Crystal record: In2ZrCl6 (P-31m)

The starting structure is a calculated one, made by putting other elements into a structure from the Materials Project or the Crystallography Open Database and relaxing it with the learned potential PET-OMat.

How was it computed?
We optimised the atoms and lattice with plane-wave r2SCAN+rVV10 in VASP, keeping the symmetry. We then ran the hybrid HSE06 (VASP) on the result. For comparison we relaxed it with rev-vdW-DF2 (VASP).

Computing times, on virtual CPUs of a shared Intel Xeon server
Method | k-points | One run
r2SCAN+rVV10 (VASP) | 4×4×4 | not given
rev-vdW-DF2 (VASP) | 4×4×4 | not given
r2SCAN (VASP) | 4×4×4 | not given
TASK (GPAW) | 4×4×4 | 16 min on 4 CPUs
SCAN0 (VASP) | 2×2×2 | not given
HSE06 (VASP) | 2×2×2 | not given
One run is the wall time to compute the 9-atom cell from scratch, at fixed geometry with those k-points, plus any analysis of its bands, orbitals and charges, which differs between methods.

A machine-learned potential finds that this structure, once disturbed, distorts and gains at least 12 meV per atom.

Where are the atoms?
Trigonal, P-31m (No. 162), with a = 7.522 Å, c = 5.801 Å
Cl 6k (0, 0.2713, 0.243)
Zr 1a (0, 0, 0)
In 2c (1/3, 2/3, 0)

What is known of its stability?
At 0 K, rev-vdW-DF2 finds it unstable, with imaginary vibration at the zone centre (down to 30i cm⁻¹).

What does the calculation predict?
Property | Method and value
Band gap (eV) | r2SCAN+rVV10 gives 2.40, HSE06 gives 3.01, rev-vdW-DF2 gives 2.25
Formation energy (eV/atom) | r2SCAN+rVV10 gives −1.625, rev-vdW-DF2 gives −1.541
Volume per atom (Å³) | r2SCAN+rVV10 gives 31.59, rev-vdW-DF2 gives 31.82
Harmonic-mean hole mass (m_e) | r2SCAN+rVV10 gives 0.61, rev-vdW-DF2 gives 0.60

In r2SCAN+rVV10 the gap is direct; the valence edge is mainly In s and Cl p; the conduction edge is mainly Zr d. LDA in the program GPAW disagrees on the volume per atom, giving 28.48 Å³. SCAN0 typically makes a semiconductor's gap 0.7 eV too wide. The hybrid SCAN0 in the program VASP disagrees on the band gap, giving 3.96 eV.